Relaxed structures: AlBN2

In AlBN2, every N atom was replaced by P or As. Each began in the structure of AlBN2, and the atoms and the lattice relaxed within its symmetry.

AlBN2 (P-6m2), unstable to distortion according to a learned potential, relaxed in PBE+D3(BJ) (Quantum ESPRESSO):
{"group": "P-6m2", "cell": {"a": 2.87, "c": 20.707}, "sites": [["Al", "1b", 0, 0, 0.5], ["Al", "2g", 0, 0, 0.3318], ["B", "1a", 0, 0, 0], ["B", "2g", 0, 0, 0.166], ["N", "1c", "1/3", "2/3", 0], ["N", "1f", "2/3", "1/3", 0.5], ["N", "2h", "1/3", "2/3", 0.3313], ["N", "2i", "2/3", "1/3", 0.1659]]}

AlBP2 (P-6m2), unstable to distortion according to a learned potential, relaxed in PBE+D3(BJ) (Quantum ESPRESSO):
{"group": "P-6m2", "cell": {"a": 3.499, "c": 18.732}, "sites": [["Al", "1b", 0, 0, 0.5], ["Al", "2g", 0, 0, 0.3069], ["B", "1a", 0, 0, 0], ["B", "2g", 0, 0, 0.1873], ["P", "1c", "1/3", "2/3", 0], ["P", "1f", "2/3", "1/3", 0.5], ["P", "2h", "1/3", "2/3", 0.367], ["P", "2i", "2/3", "1/3", 0.1738]]}

AlBAs2 (P-6m2), unstable to distortion according to a learned potential, relaxed in PBE+D3(BJ) (Quantum ESPRESSO):
{"group": "P-6m2", "cell": {"a": 3.662, "c": 19.363}, "sites": [["Al", "1b", 0, 0, 0.5], ["Al", "2g", 0, 0, 0.2969], ["As", "1c", "1/3", "2/3", 0], ["As", "1f", "2/3", "1/3", 0.5], ["As", "2h", "1/3", "2/3", 0.3614], ["As", "2i", "2/3", "1/3", 0.1612], ["B", "1a", 0, 0, 0], ["B", "2g", 0, 0, 0.1847]]}
